Relaxed structures from a DFT study of Sn on Ga's site in GaN (P63mc)

They can include metastable forms and reference structures, such as a clean host or a free molecule. Learned potentials proposed many of the starting structures, and made any amorphous part.

A periodic cell (Ga35N36Sn, charge +1), relaxed in r2SCAN:
72
Lattice="9.5516 0 0 4.7758 8.2719 0 0 0 10.3689" pbc="T T T"
Ga 3.23 1.846 0.006
Ga 6.34 1.847 0.006
Ga 7.94 4.629 0.007
Ga 11.175 4.63 0.007
Ga 6.387 7.317 0.007
Ga 12.732 7.32 0.006
Ga 9.56 7.356 0.002
N 4.777 4.593 1.945
N 9.554 7.35 1.95
N 3.183 1.835 1.952
N 6.374 1.836 1.952
N 9.556 1.837 2.037
N 7.962 4.591 1.953
N 11.144 4.59 1.953
N 6.368 7.352 1.953
N 12.74 7.353 1.952
Ga 1.625 0.899 2.632
Ga 4.779 0.914 2.593
Ga 7.934 0.9 2.631
Ga 3.189 3.676 2.593
Ga 6.365 3.677 2.594
Ga 9.553 3.709 2.633
Ga 4.778 6.426 2.595
Ga 7.965 6.433 2.594
Ga 11.144 6.434 2.593
N 4.784 0.921 4.54
N 3.192 3.68 4.54
N 6.374 3.681 4.541
N 4.784 6.434 4.542
N 7.969 6.438 4.541
N 11.15 6.438 4.54
N 1.602 0.921 4.57
N 7.966 0.921 4.569
N 9.56 3.682 4.571
Ga 3.201 1.847 5.183
Ga 6.367 1.848 5.183
Ga 9.56 1.841 5.196
Ga 4.783 4.598 5.184
Ga 7.957 4.605 5.183
Ga 11.161 4.605 5.183
Ga 6.375 7.345 5.183
Ga 12.744 7.345 5.183
Ga 9.56 7.356 5.181
N 3.196 1.842 7.133
N 6.362 1.842 7.132
N 4.777 4.593 7.137
N 7.951 4.599 7.132
N 11.156 4.599 7.133
N 6.37 7.34 7.133
N 12.74 7.341 7.133
N 9.555 7.351 7.133
N 9.556 1.837 7.166
Ga 1.617 0.904 7.724
Ga 7.942 0.906 7.724
Ga 9.553 3.701 7.723
Ga 4.779 0.915 7.766
Ga 3.189 3.676 7.771
Ga 6.366 3.677 7.771
Ga 4.779 6.428 7.77
Ga 7.966 6.434 7.765
Ga 11.145 6.434 7.766
N 1.667 0.879 9.695
N 4.786 0.914 9.719
N 7.907 0.885 9.696
N 3.186 3.676 9.727
N 6.378 3.677 9.727
N 9.557 3.761 9.695
N 4.783 6.438 9.727
N 7.975 6.441 9.719
N 11.146 6.442 9.719
Sn 9.563 1.845 10.363
Ga 4.782 4.596 10.366

A periodic cell (Ga35N36Sn, charge -1), relaxed in r2SCAN:
72
Lattice="9.5516 0 0 4.7758 8.2719 0 0 0 10.3689" pbc="T T T"
Sn 9.557 1.835 0.088
N 3.171 1.828 1.92
N 6.372 1.829 1.918
N 4.773 4.593 1.94
N 7.968 4.591 1.931
N 11.131 4.59 1.924
N 6.367 7.362 1.931
N 9.55 7.35 1.935
N 12.732 7.362 1.92
Ga 4.773 0.92 2.566
Ga 3.172 3.669 2.568
Ga 6.374 3.668 2.57
Ga 4.772 6.441 2.569
Ga 7.956 6.431 2.571
Ga 11.144 6.43 2.568
Ga 1.629 0.894 2.68
Ga 7.92 0.896 2.67
Ga 9.55 3.72 2.682
N 9.55 1.835 2.813
N 4.777 0.919 4.511
N 3.188 3.68 4.52
N 6.371 3.677 4.521
N 4.778 6.436 4.52
N 7.96 6.436 4.516
N 11.146 6.437 4.514
N 1.701 0.863 4.635
N 7.861 0.864 4.625
N 9.557 3.803 4.637
Ga 9.557 1.844 4.943
Ga 3.223 1.847 5.189
Ga 6.337 1.843 5.186
Ga 4.78 4.598 5.159
Ga 7.942 4.624 5.191
Ga 11.17 4.627 5.191
Ga 6.382 7.325 5.189
Ga 12.726 7.326 5.186
Ga 9.554 7.355 5.154
N 9.547 1.834 7.021
N 3.207 1.856 7.124
N 6.338 1.855 7.121
N 4.774 4.592 7.116
N 7.929 4.606 7.125
N 11.169 4.605 7.125
N 6.362 7.315 7.122
N 9.549 7.349 7.115
N 12.738 7.315 7.119
Ga 7.958 0.916 7.649
Ga 1.585 0.917 7.65
Ga 9.549 3.667 7.655
Ga 4.773 0.915 7.768
Ga 3.188 3.678 7.769
Ga 6.359 3.677 7.767
Ga 4.774 6.423 7.768
Ga 7.958 6.432 7.772
Ga 11.141 6.433 7.769
N 1.701 0.858 9.574
N 7.861 0.863 9.573
N 9.553 3.797 9.58
N 4.779 0.912 9.714
N 3.191 3.681 9.722
N 6.368 3.68 9.72
N 4.779 6.432 9.72
N 7.966 6.438 9.719
N 11.14 6.439 9.715
Ga 3.191 1.829 10.328
Ga 6.368 1.828 10.327
Ga 7.97 4.605 10.337
Ga 11.138 4.607 10.331
Ga 6.38 7.357 10.336
Ga 12.727 7.359 10.328
Ga 4.78 4.598 10.361
Ga 9.554 7.354 10.353

A periodic cell (Ga35N36Sn, atomic moments summing to 0.7 μB), relaxed in r2SCAN:
72
Lattice="9.5516 0 0 4.7758 8.2719 0 0 0 10.3689" pbc="T T T"
Ga 3.224 1.843 0.002
Ga 6.345 1.844 0.002
Sn 9.561 1.841 -0.001
Ga 7.945 4.622 0.004
Ga 11.173 4.623 0.003
Ga 6.385 7.32 0.005
Ga 12.733 7.322 0.003
N 4.781 4.592 1.944
N 9.557 7.35 1.947
N 3.187 1.834 1.95
N 6.376 1.835 1.95
N 7.966 4.592 1.952
N 11.148 4.592 1.951
N 6.373 7.351 1.953
N 12.743 7.352 1.951
N 9.559 1.836 2.06
Ga 1.626 0.899 2.63
Ga 4.782 0.913 2.589
Ga 7.938 0.899 2.629
Ga 3.192 3.674 2.588
Ga 6.37 3.674 2.589
Ga 9.557 3.707 2.631
Ga 4.781 6.427 2.59
Ga 7.968 6.432 2.591
Ga 11.147 6.432 2.589
N 4.785 0.917 4.536
N 3.195 3.678 4.536
N 6.374 3.679 4.536
N 4.785 6.431 4.537
N 7.971 6.436 4.538
N 11.15 6.436 4.537
N 1.607 0.916 4.569
N 7.963 0.917 4.569
N 9.56 3.686 4.571
Ga 3.204 1.845 5.18
Ga 6.366 1.846 5.18
Ga 9.561 1.84 5.184
Ga 4.785 4.595 5.182
Ga 7.958 4.603 5.181
Ga 11.164 4.603 5.18
Ga 6.377 7.341 5.18
Ga 12.745 7.341 5.179
Ga 9.561 7.354 5.181
N 3.199 1.842 7.127
N 6.362 1.843 7.127
N 9.557 1.837 7.149
N 4.78 4.593 7.134
N 7.952 4.599 7.128
N 11.16 4.599 7.127
N 6.372 7.337 7.127
N 12.742 7.337 7.126
N 9.557 7.35 7.132
Ga 1.616 0.904 7.719
Ga 7.945 0.905 7.719
Ga 9.555 3.698 7.719
Ga 4.781 0.914 7.768
Ga 3.191 3.675 7.77
Ga 6.369 3.675 7.771
Ga 4.781 6.427 7.77
Ga 7.967 6.432 7.768
Ga 11.147 6.433 7.768
N 1.674 0.871 9.682
N 4.784 0.913 9.719
N 7.894 0.875 9.681
N 3.189 3.675 9.724
N 6.377 3.675 9.725
N 9.557 3.768 9.681
N 4.783 6.433 9.725
N 7.972 6.438 9.72
N 11.146 6.438 9.719
Ga 4.783 4.594 10.363
Ga 9.561 7.354 10.367

A periodic cell (Ga69N70Sn, charge +1), relaxed in r2SCAN:
140
Lattice="9.5516 5.5146 -5.1844 3.1839 11.0292 5.1844 11.1435 -2.7573 5.1844" pbc="T T T"
N 7.957 4.595 -3.231
N 11.142 4.598 -3.231
N 9.55 7.352 -3.142
Ga 6.362 3.67 -2.585
Ga 9.551 3.674 -2.586
Ga 7.924 6.413 -2.554
Ga 11.176 6.415 -2.551
N 1.675 0.872 -0.673
N 6.367 3.674 -0.635
N 9.549 3.678 -0.638
N 12.73 3.677 -0.64
N 15.9 3.67 -0.64
N 7.956 6.43 -0.623
N 11.147 6.43 -0.62
N 14.328 6.433 -0.633
N 9.552 9.193 -0.62
N 12.736 9.19 -0.631
N 11.145 11.947 -0.633
Ga 3.239 1.845 0.011
Ga 6.38 1.837 0.006
Ga 9.548 1.839 -0.009
Ga 12.74 1.84 -0.011
Ga 4.782 4.598 0.008
Ga 7.958 4.59 0.009
Ga 11.141 4.589 0.008
Ga 14.315 4.596 0.004
Ga 17.456 4.601 0.006
Ga 6.363 7.352 0.009
Ga 9.551 7.351 0.01
Ga 12.739 7.355 0.013
Ga 15.915 7.358 0.006
Ga 7.954 10.11 0.008
Ga 11.148 10.11 0.013
Ga 14.329 10.11 0.008
Ga 12.738 12.86 0.006
N 9.543 1.846 1.947
N 12.746 1.847 1.945
N 4.773 -0.917 1.954
N 3.183 1.838 1.958
N 6.367 1.839 1.958
N 15.92 1.839 1.957
N 1.592 4.594 1.958
N 4.774 4.594 1.958
N 7.955 4.596 1.956
N 11.143 4.595 1.957
N 14.328 4.597 1.955
N 17.51 4.594 1.953
N 6.366 7.349 1.956
N 9.551 7.352 1.956
N 12.737 7.354 1.962
N 15.922 7.353 1.958
N 19.104 7.35 1.953
N 7.959 10.109 1.957
N 11.145 10.11 1.962
N 14.328 10.11 1.961
N 17.512 10.11 1.956
N 9.553 12.867 1.955
N 12.737 12.869 1.957
N 15.92 12.867 1.956
Ga 11.146 0.95 2.538
Ga 4.782 0.917 2.602
Ga 7.957 0.921 2.589
Ga 14.329 0.92 2.59
Ga 3.187 3.678 2.606
Ga 6.367 3.678 2.599
Ga 9.548 3.686 2.591
Ga 12.736 3.684 2.592
Ga 15.911 3.675 2.599
Ga 4.777 6.432 2.599
Ga 7.96 6.434 2.594
Ga 11.143 6.435 2.594
Ga 14.328 6.435 2.594
Ga 17.509 6.434 2.598
Ga 20.695 6.471 2.633
Ga 6.375 9.183 2.59
Ga 9.552 9.19 2.594
Ga 12.737 9.192 2.599
Ga 15.92 9.192 2.597
Ga 19.102 9.196 2.595
Ga 7.967 11.945 2.592
Ga 11.145 11.948 2.594
Ga 14.329 11.948 2.597
Ga 17.513 11.949 2.591
Ga 15.923 14.702 2.594
N 9.471 -1.886 4.511
N 7.963 0.917 4.547
N 14.327 0.917 4.548
N 11.146 1.012 4.511
N 9.548 3.694 4.544
N 12.742 3.692 4.546
N 15.918 3.675 4.55
N 7.964 6.434 4.546
N 11.144 6.434 4.545
N 14.331 6.434 4.545
N 17.513 6.428 4.546
N 3.185 9.193 4.547
N 6.383 9.177 4.544
N 9.554 9.188 4.545
N 19.103 9.184 4.545
N 7.978 11.943 4.545
N 11.147 11.948 4.545
N 17.512 11.947 4.543
N 20.681 11.933 4.544
N 6.368 3.677 4.551
N 4.777 6.432 4.55
N 12.737 9.19 4.555
N 15.92 9.191 4.554
N 14.329 11.946 4.554
Sn 11.145 -0.919 5.175
Ga 9.52 1.883 5.19
Ga 12.77 1.881 5.195
Ga 7.954 4.605 5.188
Ga 11.145 4.604 5.187
Ga 14.334 4.605 5.191
Ga 6.374 7.341 5.188
Ga 12.736 7.346 5.176
Ga 15.92 7.348 5.176
Ga 9.554 7.353 5.185
Ga 4.8 10.059 5.191
Ga 7.968 10.105 5.187
Ga 11.139 10.112 5.176
Ga 14.327 10.109 5.183
Ga 17.516 10.112 5.174
Ga 20.69 10.098 5.189
Ga 22.264 12.816 5.19
Ga 19.096 12.863 5.189
N 11.144 4.591 7.139
N 14.328 4.594 7.143
N 12.733 7.34 7.132
N 15.923 7.341 7.131
N 9.552 7.353 7.137
N 11.131 10.114 7.132
N 17.524 10.115 7.13
N 14.328 10.11 7.163
Ga 12.709 9.176 7.723
Ga 15.947 9.177 7.723
Ga 12.737 3.682 7.786
Ga 11.136 6.427 7.776
Ga 14.328 6.43 7.774
Ga 9.542 9.188 7.776

A periodic cell (Ga35N36Sn, charge +1), relaxed in HSE06:
72
Lattice="9.5516 0 0 4.7758 8.2719 0 0 0 10.3689" pbc="T T T"
Ga 3.23 1.846 0.006
Ga 6.34 1.847 0.006
Ga 7.94 4.629 0.007
Ga 11.175 4.63 0.007
Ga 6.387 7.317 0.007
Ga 12.732 7.32 0.006
Ga 9.56 7.356 0.002
N 4.777 4.593 1.945
N 9.554 7.35 1.95
N 3.183 1.835 1.952
N 6.374 1.836 1.952
N 9.556 1.837 2.037
N 7.962 4.591 1.953
N 11.144 4.59 1.953
N 6.368 7.352 1.953
N 12.74 7.353 1.952
Ga 1.625 0.899 2.632
Ga 4.779 0.914 2.593
Ga 7.934 0.9 2.631
Ga 3.189 3.676 2.593
Ga 6.365 3.677 2.594
Ga 9.553 3.709 2.633
Ga 4.778 6.426 2.595
Ga 7.965 6.433 2.594
Ga 11.144 6.434 2.593
N 4.784 0.921 4.54
N 3.192 3.68 4.54
N 6.374 3.681 4.541
N 4.784 6.434 4.542
N 7.969 6.438 4.541
N 11.15 6.438 4.54
N 1.602 0.921 4.57
N 7.966 0.921 4.569
N 9.56 3.682 4.571
Ga 3.201 1.847 5.183
Ga 6.367 1.848 5.183
Ga 9.56 1.841 5.196
Ga 4.783 4.598 5.184
Ga 7.957 4.605 5.183
Ga 11.161 4.605 5.183
Ga 6.375 7.345 5.183
Ga 12.744 7.345 5.183
Ga 9.56 7.356 5.181
N 3.196 1.842 7.133
N 6.362 1.842 7.132
N 4.777 4.593 7.137
N 7.951 4.599 7.132
N 11.156 4.599 7.133
N 6.37 7.34 7.133
N 12.74 7.341 7.133
N 9.555 7.351 7.133
N 9.556 1.837 7.166
Ga 1.617 0.904 7.724
Ga 7.942 0.906 7.724
Ga 9.553 3.701 7.723
Ga 4.779 0.915 7.766
Ga 3.189 3.676 7.771
Ga 6.366 3.677 7.771
Ga 4.779 6.428 7.77
Ga 7.966 6.434 7.765
Ga 11.145 6.434 7.766
N 1.667 0.879 9.695
N 4.786 0.914 9.719
N 7.907 0.885 9.696
N 3.186 3.676 9.727
N 6.378 3.677 9.727
N 9.557 3.761 9.695
N 4.783 6.438 9.727
N 7.975 6.441 9.719
N 11.146 6.442 9.719
Sn 9.563 1.845 10.363
Ga 4.782 4.596 10.366

A periodic cell (Ga35N36Sn, net moment 1 μB), relaxed in HSE06:
72
Lattice="9.5516 0 0 4.7758 8.2719 0 0 0 10.3689" pbc="T T T"
Ga 3.226 1.843 0.001
Ga 6.343 1.843 0
Ga 7.946 4.622 0.002
Ga 11.174 4.623 0.001
Ga 6.387 7.32 0.002
Ga 12.732 7.321 0.001
N 4.782 4.593 1.946
N 9.557 7.35 1.946
N 3.189 1.834 1.951
N 6.374 1.834 1.95
N 7.967 4.594 1.952
N 11.149 4.594 1.951
N 6.374 7.351 1.952
N 12.741 7.352 1.951
N 9.559 1.836 2.069
Ga 1.627 0.9 2.631
Ga 4.782 0.912 2.592
Ga 7.937 0.9 2.63
Ga 3.191 3.674 2.59
Ga 6.371 3.674 2.59
Ga 9.558 3.708 2.631
Ga 4.781 6.428 2.59
Ga 7.969 6.433 2.593
Ga 11.146 6.433 2.592
N 4.784 0.917 4.539
N 3.195 3.678 4.538
N 6.374 3.678 4.538
N 4.785 6.431 4.538
N 7.97 6.435 4.54
N 11.15 6.436 4.54
N 1.608 0.915 4.568
N 7.961 0.915 4.568
N 9.56 3.687 4.569
Ga 3.203 1.844 5.179
Ga 6.366 1.844 5.178
Ga 9.561 1.839 5.177
Ga 4.785 4.596 5.18
Ga 7.957 4.602 5.178
Ga 11.163 4.602 5.178
Ga 6.377 7.341 5.178
Ga 12.744 7.342 5.178
Ga 9.56 7.354 5.181
N 3.198 1.842 7.126
N 6.362 1.843 7.126
N 9.556 1.836 7.144
N 4.78 4.593 7.133
N 7.953 4.599 7.126
N 11.159 4.599 7.125
N 6.372 7.337 7.125
N 9.556 7.35 7.133
N 12.741 7.337 7.124
Ga 1.617 0.903 7.719
Ga 7.944 0.904 7.719
Ga 9.556 3.699 7.719
Ga 4.781 0.915 7.769
Ga 3.191 3.675 7.771
Ga 6.37 3.675 7.77
Ga 4.78 6.428 7.771
Ga 7.965 6.432 7.77
Ga 11.148 6.432 7.77
N 1.683 0.869 9.68
N 4.784 0.914 9.722
N 7.887 0.872 9.679
N 3.191 3.676 9.727
N 6.376 3.676 9.726
N 9.558 3.775 9.679
N 4.784 6.433 9.727
N 7.971 6.436 9.723
N 11.148 6.437 9.722
Sn 9.562 1.84 10.366
Ga 4.783 4.595 10.364
Ga 9.56 7.353 10.365

A periodic cell (Ga35N36Sn, charge -1), relaxed in HSE06:
72
Lattice="9.5516 0 0 4.7758 8.2719 0 0 0 10.3689" pbc="T T T"
Sn 9.559 1.835 0.091
N 3.174 1.829 1.925
N 6.375 1.829 1.924
N 4.775 4.595 1.938
N 7.969 4.592 1.932
N 11.132 4.592 1.927
N 6.37 7.363 1.932
N 9.55 7.351 1.935
N 12.732 7.363 1.926
Ga 4.774 0.92 2.566
Ga 3.174 3.67 2.563
Ga 6.376 3.67 2.565
Ga 4.774 6.444 2.564
Ga 7.956 6.431 2.569
Ga 11.145 6.431 2.567
Ga 1.621 0.901 2.675
Ga 7.928 0.901 2.672
Ga 9.551 3.713 2.677
N 9.549 1.837 2.834
N 4.777 0.917 4.513
N 3.189 3.68 4.516
N 6.369 3.678 4.518
N 4.777 6.434 4.517
N 7.962 6.435 4.515
N 11.144 6.436 4.515
N 1.704 0.861 4.631
N 7.853 0.859 4.629
N 9.557 3.804 4.633
Ga 9.554 1.841 4.938
Ga 3.22 1.846 5.185
Ga 6.335 1.843 5.185
Ga 4.779 4.598 5.158
Ga 7.941 4.622 5.186
Ga 11.168 4.624 5.187
Ga 6.381 7.324 5.184
Ga 12.724 7.324 5.184
Ga 9.552 7.354 5.157
N 9.548 1.835 7.025
N 3.21 1.857 7.121
N 6.335 1.854 7.121
N 4.774 4.593 7.118
N 7.927 4.607 7.121
N 11.172 4.607 7.123
N 6.363 7.315 7.118
N 9.549 7.35 7.12
N 12.735 7.314 7.12
Ga 1.589 0.916 7.646
Ga 7.957 0.916 7.648
Ga 9.549 3.672 7.651
Ga 4.773 0.916 7.772
Ga 3.188 3.678 7.767
Ga 6.36 3.677 7.766
Ga 4.774 6.425 7.766
Ga 7.957 6.431 7.774
Ga 11.14 6.431 7.773
N 1.697 0.861 9.568
N 7.866 0.866 9.571
N 9.553 3.789 9.575
N 4.778 0.917 9.721
N 3.188 3.679 9.722
N 6.369 3.678 9.72
N 4.778 6.434 9.72
N 7.963 6.435 9.723
N 11.144 6.436 9.722
Ga 3.185 1.827 10.333
Ga 6.372 1.827 10.333
Ga 7.973 4.6 10.338
Ga 11.135 4.602 10.335
Ga 6.379 7.363 10.338
Ga 12.728 7.364 10.334
Ga 4.779 4.598 10.358
Ga 9.553 7.353 10.353

A periodic cell (Ga35N36Sn, charge +1), relaxed in DD-RSH-CAM:
72
Lattice="9.5516 0 0 4.7758 8.2719 0 0 0 10.3689" pbc="T T T"
Ga 3.23 1.846 0.006
Ga 6.34 1.847 0.006
Ga 7.94 4.629 0.007
Ga 11.175 4.63 0.007
Ga 6.387 7.317 0.007
Ga 12.732 7.32 0.006
Ga 9.56 7.356 0.002
N 4.777 4.593 1.945
N 9.554 7.35 1.95
N 3.183 1.835 1.952
N 6.374 1.836 1.952
N 9.556 1.837 2.037
N 7.962 4.591 1.953
N 11.144 4.59 1.953
N 6.368 7.352 1.953
N 12.74 7.353 1.952
Ga 1.625 0.899 2.632
Ga 4.779 0.914 2.593
Ga 7.934 0.9 2.631
Ga 3.189 3.676 2.593
Ga 6.365 3.677 2.594
Ga 9.553 3.709 2.633
Ga 4.778 6.426 2.595
Ga 7.965 6.433 2.594
Ga 11.144 6.434 2.593
N 4.784 0.921 4.54
N 3.192 3.68 4.54
N 6.374 3.681 4.541
N 4.784 6.434 4.542
N 7.969 6.438 4.541
N 11.15 6.438 4.54
N 1.602 0.921 4.57
N 7.966 0.921 4.569
N 9.56 3.682 4.571
Ga 3.201 1.847 5.183
Ga 6.367 1.848 5.183
Ga 9.56 1.841 5.196
Ga 4.783 4.598 5.184
Ga 7.957 4.605 5.183
Ga 11.161 4.605 5.183
Ga 6.375 7.345 5.183
Ga 12.744 7.345 5.183
Ga 9.56 7.356 5.181
N 3.196 1.842 7.133
N 6.362 1.842 7.132
N 4.777 4.593 7.137
N 7.951 4.599 7.132
N 11.156 4.599 7.133
N 6.37 7.34 7.133
N 12.74 7.341 7.133
N 9.555 7.351 7.133
N 9.556 1.837 7.166
Ga 1.617 0.904 7.724
Ga 7.942 0.906 7.724
Ga 9.553 3.701 7.723
Ga 4.779 0.915 7.766
Ga 3.189 3.676 7.771
Ga 6.366 3.677 7.771
Ga 4.779 6.428 7.77
Ga 7.966 6.434 7.765
Ga 11.145 6.434 7.766
N 1.667 0.879 9.695
N 4.786 0.914 9.719
N 7.907 0.885 9.696
N 3.186 3.676 9.727
N 6.378 3.677 9.727
N 9.557 3.761 9.695
N 4.783 6.438 9.727
N 7.975 6.441 9.719
N 11.146 6.442 9.719
Sn 9.563 1.845 10.363
Ga 4.782 4.596 10.366

A periodic cell (Ga35N36Sn, net moment 1 μB), relaxed in DD-RSH-CAM:
72
Lattice="9.5516 0 0 4.7758 8.2719 0 0 0 10.3689" pbc="T T T"
Ga 3.224 1.843 0.002
Ga 6.345 1.844 0.002
Sn 9.561 1.841 -0.001
Ga 7.945 4.622 0.004
Ga 11.173 4.623 0.003
Ga 6.385 7.32 0.005
Ga 12.733 7.322 0.003
N 4.781 4.592 1.944
N 9.557 7.35 1.947
N 3.187 1.834 1.95
N 6.376 1.835 1.95
N 7.966 4.592 1.952
N 11.148 4.592 1.951
N 6.373 7.351 1.953
N 12.743 7.352 1.951
N 9.559 1.836 2.06
Ga 1.626 0.899 2.63
Ga 4.782 0.913 2.589
Ga 7.938 0.899 2.629
Ga 3.192 3.674 2.588
Ga 6.37 3.674 2.589
Ga 9.557 3.707 2.631
Ga 4.781 6.427 2.59
Ga 7.968 6.432 2.591
Ga 11.147 6.432 2.589
N 4.785 0.917 4.536
N 3.195 3.678 4.536
N 6.374 3.679 4.536
N 4.785 6.431 4.537
N 7.971 6.436 4.538
N 11.15 6.436 4.537
N 1.607 0.916 4.569
N 7.963 0.917 4.569
N 9.56 3.686 4.571
Ga 3.204 1.845 5.18
Ga 6.366 1.846 5.18
Ga 9.561 1.84 5.184
Ga 4.785 4.595 5.182
Ga 7.958 4.603 5.181
Ga 11.164 4.603 5.18
Ga 6.377 7.341 5.18
Ga 12.745 7.341 5.179
Ga 9.561 7.354 5.181
N 3.199 1.842 7.127
N 6.362 1.843 7.127
N 9.557 1.837 7.149
N 4.78 4.593 7.134
N 7.952 4.599 7.128
N 11.16 4.599 7.127
N 6.372 7.337 7.127
N 12.742 7.337 7.126
N 9.557 7.35 7.132
Ga 1.616 0.904 7.719
Ga 7.945 0.905 7.719
Ga 9.555 3.698 7.719
Ga 4.781 0.914 7.768
Ga 3.191 3.675 7.77
Ga 6.369 3.675 7.771
Ga 4.781 6.427 7.77
Ga 7.967 6.432 7.768
Ga 11.147 6.433 7.768
N 1.674 0.871 9.682
N 4.784 0.913 9.719
N 7.894 0.875 9.681
N 3.189 3.675 9.724
N 6.377 3.675 9.725
N 9.557 3.768 9.681
N 4.783 6.433 9.725
N 7.972 6.438 9.72
N 11.146 6.438 9.719
Ga 4.783 4.594 10.363
Ga 9.561 7.354 10.367

A periodic cell (Ga35N36Sn, charge -1), relaxed in DD-RSH-CAM:
72
Lattice="9.5516 0 0 4.7758 8.2719 0 0 0 10.3689" pbc="T T T"
Sn 9.558 1.835 0.095
N 3.175 1.827 1.926
N 6.375 1.828 1.927
N 4.776 4.595 1.938
N 7.97 4.593 1.932
N 11.132 4.594 1.928
N 6.372 7.363 1.932
N 9.55 7.351 1.937
N 12.731 7.364 1.929
Ga 4.775 0.92 2.569
Ga 3.173 3.67 2.561
Ga 6.377 3.67 2.563
Ga 4.776 6.446 2.563
Ga 7.956 6.431 2.57
Ga 11.145 6.432 2.57
Ga 1.621 0.901 2.675
Ga 7.931 0.902 2.674
Ga 9.551 3.713 2.676
N 9.551 1.839 2.824
N 4.777 0.918 4.517
N 3.19 3.68 4.514
N 6.368 3.678 4.517
N 4.777 6.434 4.516
N 7.961 6.435 4.517
N 11.144 6.436 4.519
N 1.702 0.862 4.631
N 7.854 0.859 4.63
N 9.557 3.801 4.632
Ga 9.553 1.839 4.933
Ga 3.219 1.847 5.185
Ga 6.336 1.844 5.186
Ga 4.779 4.598 5.156
Ga 7.942 4.621 5.184
Ga 11.167 4.622 5.186
Ga 6.381 7.325 5.183
Ga 12.725 7.324 5.186
Ga 9.551 7.353 5.159
N 9.548 1.834 7.024
N 3.212 1.857 7.121
N 6.332 1.854 7.122
N 4.774 4.593 7.116
N 7.925 4.608 7.12
N 11.174 4.609 7.122
N 6.363 7.312 7.117
N 9.548 7.35 7.122
N 12.733 7.312 7.121
Ga 1.592 0.914 7.641
Ga 7.954 0.915 7.644
Ga 9.549 3.675 7.645
Ga 4.772 0.915 7.777
Ga 3.189 3.679 7.765
Ga 6.359 3.678 7.764
Ga 4.774 6.424 7.764
Ga 7.957 6.431 7.777
Ga 11.139 6.431 7.777
N 1.69 0.866 9.565
N 7.871 0.869 9.569
N 9.554 3.782 9.572
N 4.779 0.919 9.727
N 3.188 3.678 9.721
N 6.369 3.678 9.72
N 4.778 6.435 9.72
N 7.961 6.434 9.728
N 11.146 6.436 9.727
Ga 3.181 1.826 10.333
Ga 6.375 1.826 10.334
Ga 7.976 4.597 10.337
Ga 11.133 4.599 10.335
Ga 6.378 7.367 10.336
Ga 12.729 7.366 10.335
Ga 4.778 4.597 10.356
Ga 9.553 7.353 10.353
